Tetragonal SnNbGe2 from first principles

This crystal was derived from SnSiGe2 (P-4m2; itself made from SiGe by substitution) by replacing Si by Nb.

How was it computed?
VASP relaxed the cell in PBE, with PBE PAW potentials (Ge_d, Nb_sv, Sn_d), a 500 eV cutoff, Gaussian smearing of 0.1 eV. A copy was also relaxed with the machine-learned potential MACE-MPA-0.

Computing times, on virtual CPUs of a shared server
Method | k-points | One run
PBE (VASP) | 8×8×6 | 81 s on 1 CPU
r2SCAN+SOC (VASP) | 8×8×6 | 4.2 min on 6 CPUs
MACE-MPA-0 | n/a | under 1 s on 1 CPU
One run is the wall time to compute the 4-atom cell from scratch, at fixed geometry with those k-points, plus any analysis of its bands, orbitals and charges, which differs between methods.

A machine-learned potential finds that this structure, once disturbed, distorts and gains at least 431 meV per atom. The density of states is a broadened average over interpolated bands, and can be 20% or more from the value at the Fermi level itself. The Fermi velocity is from interpolated bands, which at times puts it 10 to 20% too low.

Where are the atoms?
The crystal is tetragonal (P-4m2). Its primitive cell in POSCAR format:
SnNbGe2
1.0
4.287 0 0
0 4.287 0
0 0 6.1282
Nb Ge Sn
1 2 1
Direct
0 0 0
0.5 0 0.225
0 0.5 0.775
0.5 0.5 0.5

What is known of its stability?
At 0 K, PBE finds no imaginary vibration at the zone centre, though MACE-MPA-0 finds it unstable, with imaginary vibration in a supercell of 32 atoms (down to 33i cm⁻¹). In PBE it is unstable against its elements.

What does the calculation predict?
Formation energy (eV/atom): PBE gives 0.521, MACE-MPA-0 gives 0.472
Volume per atom (Å³): PBE gives 28.16, MACE-MPA-0 gives 27.70
Bulk modulus (GPa): PBE gives 55, MACE-MPA-0 gives 58
Density of states at E_F (states/eV per atom): PBE gives 0.77
Shear modulus (GPa): PBE gives 6, MACE-MPA-0 gives 4
Debye temperature from elasticity (K): PBE gives 115, MACE-MPA-0 gives 99
Highest phonon at Γ (cm⁻¹): PBE gives 262, MACE-MPA-0 gives 203
Mean Fermi velocity (10⁵ m/s): PBE gives 3.5

It has no band gap in PBE, and the states at the Fermi level are mainly Nb d.